BeCdPb2Bi4 (I-4)

BeCdPb2Bi4 was derived from BeCdSn2As4 (I-4) by replacing As by Bi, then replacing Sn by Pb.

Method
The geometry is from r2SCAN (our DFT code, 500 eV cutoff) under symmetry constraints. Values from PBEsol (our DFT code), the machine-learned potential PET-OMat-S and SG4 (VASP) follow a separate relaxation.

Computing times, on virtual CPUs of a shared AMD EPYC server
Method | k-points | One run
r2SCAN (our DFT code) | 8×8×8 | 4.4 min on 1 CPU
PBEsol (our DFT code) | 8×8×8 | 2.7 min on 1 CPU
SG4 (VASP) | 8×8×8 | not given
r2SCAN+SOC (our DFT code) | 8×8×8 | 2.9 min on 6 CPUs
HSE06 (our DFT code) | 7×7×7 | 71 s on 16 CPUs
PET-OMat-S | n/a | under 1 s on 1 CPU
One run is the wall time to compute the 8-atom cell from scratch, at fixed geometry with those k-points, plus any analysis of its bands, orbitals and charges, which differs between methods.

SG4 is a GGA for solids, built on the semiclassical atom's expansion to fourth order. The density of states is a broadened average over interpolated bands, and can be 20% or more from the value at the Fermi level itself.

Structure
data_BeCdPb2Bi4
_symmetry_space_group_name_H-M 'I-4'
_symmetry_Int_Tables_number 82
_cell_length_a 6.541
_cell_length_b 6.541
_cell_length_c 13.392
_cell_angle_alpha 90
_cell_angle_beta 90
_cell_angle_gamma 90
loop_
_atom_site_label
_atom_site_fract_x
_atom_site_fract_y
_atom_site_fract_z
Be1 0 0 0
Bi1 0.2255 0.2087 0.1159
Cd1 0.5 0 0.25
Pb1 0 0 0.5
Pb2 0 0.5 0.25

Stability
At 0 K, r2SCAN finds no imaginary vibration at the zone centre. In r2SCAN it is unstable against its elements.

Properties
Formation energy (eV/atom): r2SCAN gives 0.157, PBEsol gives 0.249, PET-OMat-S gives 0.219, SG4 gives 0.298
Volume per atom (Å³): r2SCAN gives 35.81, PBEsol gives 34.99, PET-OMat-S gives 37.03, SG4 gives 34.85
Bulk modulus (GPa): PBEsol gives 38, PET-OMat-S gives 32
Density of states at E_F (states/eV per atom): r2SCAN gives 0.19, PBEsol gives 0.25, SG4 gives 0.25
Shear modulus (GPa): PBEsol gives 12, PET-OMat-S gives 11
Debye temperature from elasticity (K): PBEsol gives 123, PET-OMat-S gives 119
Highest phonon at Γ (cm⁻¹): r2SCAN gives 414, PBEsol gives 430, PET-OMat-S gives 407

It has no band gap in r2SCAN, and the states at the Fermi level are mainly Bi p. It has none in HSE06 either.